Crystal record: Ca2HgO2I2 (C2/m)

This crystal was derived from Ca2HgO2Br2 (C2/m) by replacing Br by I.

The geometry is from r2SCAN (VASP, 520 eV cutoff) under symmetry constraints. Single-point runs followed with the hybrid HSE06 (VASP). Values from PBEsol (VASP) follow a separate relaxation.

Computing times, on virtual CPUs of a shared Intel Xeon server
Method | k-points | One run
r2SCAN (VASP) | 7×7×7 | not given
r2SCAN (GPAW) | 7×7×7 | 32 min on 8 CPUs
PBEsol (VASP) | 7×7×7 | not given
MS2 (VASP) | 7×7×7 | not given
MGGAC (VASP) | 7×7×7 | not given
DD-RSH-CAM (VASP) | 4×4×4 | not given
HSE06 (VASP) | 4×4×4 | not given
One run is the wall time to compute the 7-atom cell from scratch, at fixed geometry with those k-points, plus any analysis of its bands, orbitals and charges, which differs between methods. One run of DD-RSH-CAM (VASP) leaves out the run for its permittivity.

A machine-learned potential finds that this structure, once disturbed, distorts and gains at least 21 meV per atom. Spin-orbit coupling is left out of the properties listed below, though the crystal holds Hg and I. The formation energy's elemental references include the I2 molecule.

{"space_group": "C2/m (No. 12)", "abc_angstrom": [11.94, 4.032, 8.542], "angles": [90, 123.88, 90], "sites": [["O", "4i", 0.1957, 0, 0.0718], ["Ca", "4i", 0.1976, 0, 0.8013], ["I", "4i", 0.5757, 0, 0.3596], ["Hg", "2a", 0, 0, 0]]}

Ca has 5 I at 3.41 to 3.78 and 3 O at 2.31 to 2.32 Å; Hg has 4 I at 3.35 and 2 O at 2.06 Å.

Property | r2SCAN | HSE06 | PBEsol
Band gap (eV) | 2.70 | 3.28 | 2.16
Formation energy (eV/atom) | −1.987 | n/a | −1.874
Volume per atom (Å³) | 24.38 | n/a | 23.26
Harmonic-mean electron mass (m_e) | 0.433 | n/a | 0.381
Harmonic-mean hole mass (m_e) | n/a | n/a | 0.57

In r2SCAN the gap is indirect; the valence edge is mainly I p. MGGAC in the program VASP disagrees on the harmonic-mean hole mass, giving 0.94 m_e.

At 0 K, the machine-learned potential MACE-MPA-0+D3(BJ) finds no imaginary vibration in a supercell of 28 atoms.